Computed properties of SrNiRuSiGe (Imm2)

SrNiRuSiGe was derived from SrNiRuGe2 (I-4m2) by making a 1 + 1 superlattice of Ge and Si (001) planes.

How was it computed?
Structure relaxed by r2SCAN in the program VASP. Also run on that structure: LDA (GPAW). Relaxed separately: PBEsol (Quantum ESPRESSO) and the machine-learned potential SevenNet-0.

Computing times, on virtual CPUs of a shared Intel Xeon server
Method | k-points | One run
r2SCAN (VASP) | 9×9×9 | not given
r2SCAN (GPAW) | 9×9×9 | 6.3 min on 8 CPUs
PBEsol (Quantum ESPRESSO) | 9×9×9 | not given
LDA (GPAW) | 9×9×9 | 6.4 min on 2 CPUs
TPSS (VASP) | 9×9×9 | not given
TM (VASP) | 9×9×9 | not given
SevenNet-0 | n/a | under 1 s on 1 CPU
One run is the wall time to compute the 5-atom cell from scratch, at fixed geometry with those k-points, plus any analysis of its bands, orbitals and charges, which differs between methods.

The properties listed below are for a state with no moment on Ni. The density of states is a broadened average over interpolated bands, and can be 20% or more from the value at the Fermi level itself.

Where are the atoms?
data_SrNiRuSiGe
_symmetry_space_group_name_H-M 'Imm2'
_symmetry_Int_Tables_number 44
_cell_length_a 4.038
_cell_length_b 4.06
_cell_length_c 11.018
_cell_angle_alpha 90
_cell_angle_beta 90
_cell_angle_gamma 90
loop_
_atom_site_label
_atom_site_fract_x
_atom_site_fract_y
_atom_site_fract_z
Ni1 0.5 0 0.245
Si1 0 0 0.6426
Ge1 0 0 0.3653
Sr1 0 0 0.0006
Ru1 0 0.5 0.2465

What does the calculation predict?
Property | Method and value
Formation energy (eV/atom) | r2SCAN gives −0.606, PBEsol gives −0.581, SevenNet-0 gives −0.616
Volume per atom (Å³) | r2SCAN gives 18.06, PBEsol gives 17.38, SevenNet-0 gives 18.61
Bulk modulus (GPa) | SevenNet-0 gives 65
Density of states within 0.4 eV of E_F (states/eV per atom) | r2SCAN gives 0.39, PBEsol gives 0.44, LDA gives 0.45

It has no band gap in r2SCAN, and the states at the Fermi level are mainly Ru d and Ni d.

What is known of its stability?
At 0 K, SevenNet-0 finds no imaginary vibration in a supercell of 40 atoms.